Relaxed structures: YCo2

In YCo2, every Co atom was replaced by Fe or Ni. Each began in the structure of YCo2, and the atoms and the lattice relaxed within its symmetry.

YCo2 (Fd-3m), spin-polarized, relaxed in LDA (GPAW) (doubtful):
{"group": "Fd-3m", "origin": 2, "cell": {"a": 6.925}, "sites": [["Co", "16c", 0, 0, 0], ["Y", "8b", 0.125, 0.125, 0.625]]}

YCo2 (Fd-3m), spin-polarized, relaxed in vdW-DF2 (SIESTA):
{"group": "Fd-3m", "origin": 2, "cell": {"a": 7.295}, "sites": [["Co", "16d", 0, 0, 0.5], ["Y", "8a", 0.125, 0.125, 0.125]]}

YFe2 (Fd-3m), spin-polarized, relaxed in PBEsol (VASP):
{"group": "Fd-3m", "origin": 2, "cell": {"a": 7.119}, "sites": [["Fe", "16d", 0, 0, 0.5], ["Y", "8a", 0.125, 0.125, 0.125]]}

YFe2 (Fd-3m), spin-polarized, relaxed in r2SCAN (VASP) (doubtful):
{"group": "Fd-3m", "origin": 2, "cell": {"a": 7.349}, "sites": [["Fe", "16d", 0, 0, 0.5], ["Y", "8a", 0.125, 0.125, 0.125]]}

YFe2 (Fd-3m), spin-polarized, relaxed in vdW-DF2 (SIESTA) (doubtful):
{"group": "Fd-3m", "origin": 2, "cell": {"a": 7.447}, "sites": [["Fe", "16d", 0, 0, 0.5], ["Y", "8a", 0.125, 0.125, 0.125]]}

YNi2 (Fd-3m), relaxed in vdW-DF2 (SIESTA):
{"group": "Fd-3m", "origin": 2, "cell": {"a": 7.308}, "sites": [["Ni", "16d", 0, 0, 0.5], ["Y", "8a", 0.125, 0.125, 0.125]]}
